Computed properties of TiBi2FeO6 (R-3)

The starting structure is that of LaFeO3 (P-1), with half of the Fe replaced by Ti and La replaced by Bi in one ordered arrangement.

Structure relaxed by r2SCAN in the program VASP. Relaxed separately: PBEsol (VASP) and the machine-learned potential PET-OMat-S.

Computing times, on virtual CPUs of a shared Intel Xeon server
Method | k-points | One run
r2SCAN (VASP) | 7×7×7 | not given
r2SCAN (GPAW) | 7×7×7 | 8.4 min on 8 CPUs
PBEsol (VASP) | 7×7×7 | not given
LAK (VASP) | 7×7×7 | not given
PET-OMat-S | n/a | under 1 s on 1 CPU
One run is the wall time to compute the 10-atom cell from scratch, at fixed geometry with those k-points, plus any analysis of its bands, orbitals and charges, which differs between methods.

Spin-orbit coupling is left out of the properties listed below, though the crystal holds Bi. The density of states is a broadened average over interpolated bands, and can be 20% or more from the value at the Fermi level itself. The spins were started parallel, and another order may lie lower.

data_TiBi2FeO6
_symmetry_space_group_name_H-M 'R-3'
_symmetry_Int_Tables_number 148
_cell_length_a 5.734
_cell_length_b 5.734
_cell_length_c 13.115
_cell_angle_alpha 90
_cell_angle_beta 90
_cell_angle_gamma 120
loop_
_atom_site_label
_atom_site_fract_x
_atom_site_fract_y
_atom_site_fract_z
O1 0.0986 0.3673 0.0752
Ti1 0 0 0.5
Fe1 0 0 0
Bi1 0 0 0.2687

Band gap (eV): r2SCAN gives 0.53, PBEsol gives 0.00
Formation energy (eV/atom): r2SCAN gives −1.908, PBEsol gives −1.755
Spin moment per atom (μB): r2SCAN gives 0.40, PBEsol gives 0.40
Volume per atom (Å³): r2SCAN gives 12.45, PBEsol gives 12.09, PET-OMat-S gives 13.03
Bulk modulus (GPa): PET-OMat-S gives 100
Density of states at E_F (states/eV per atom): PBEsol gives 0.38

In r2SCAN the valence edge is mainly Fe d; the conduction edge is mainly Ti d and Fe d.

At 0 K, PET-OMat-S finds no imaginary vibration in a supercell of 80 atoms.